Relaxed structures: HfWTi2O8

One point defect at a time was put into HfWTi2O8: Ti vacancy (site 1 of 2); Ti vacancy (site 2 of 2). The perfect cell has 24 atoms. Its lattice was held, and the atoms relaxed.

A neutral Ti vacancy (site 1 of 2) in HfWTi2O8 (Cmm2), 24-atom cell, relaxed in PBEsol:
23
Lattice="0 -6.5946 0 -6.705 0 0 3.3525 3.2973 -6.0427" pbc="T T T"
O -2.083 -3.297 -6.04
O 2.083 -3.297 -6.04
Ti -3.352 0 -6.03
O -1.352 0 -5.933
O 1.352 0 -5.933
W -3.352 -3.297 -4.786
W 0 0 -4.7
O -3.352 -1.342 -4.574
O -3.352 1.342 -4.574
O 0 -1.802 -4.372
O 0 1.802 -4.372
O -4.63 -3.297 -3.147
O -2.075 -3.297 -3.147
Hf 0 -3.297 -3.073
O -1.268 0 -2.974
O 1.268 0 -2.974
Hf -3.352 0 -2.737
Ti -3.352 -3.297 -1.762
Ti 0 0 -1.603
O -3.352 -5.102 -1.508
O -3.352 -1.492 -1.508
O 0 -4.597 -1.381
O 0 -1.998 -1.381

A neutral Ti vacancy (site 2 of 2) in HfWTi2O8 (Cmm2), 24-atom cell, relaxed in PBEsol:
23
Lattice="0 -6.5946 0 -6.705 0 0 3.3525 3.2973 -6.0427" pbc="T T T"
O -1.418 0 -5.795
O 1.418 0 -5.795
W 0 0 -4.691
O -3.352 -1.36 -4.608
O -3.352 1.36 -4.608
W -3.352 -3.297 -4.492
O 0 -1.92 -4.549
O 0 1.92 -4.549
O -4.691 -3.297 -3.292
O -2.014 -3.297 -3.292
Hf 0 -3.297 -3.015
O -1.241 0 -3.019
O 1.241 0 -3.019
Hf -3.352 0 -2.946
Ti 0 0 -1.488
O -3.352 -5.339 -1.409
O 0 -4.594 -1.411
O 0 -2 -1.411
O -3.352 -1.256 -1.409
Ti -3.352 0 -0.155
Ti 0 -3.297 -0.026
O -5.431 0 -0.03
O -1.274 0 -0.03
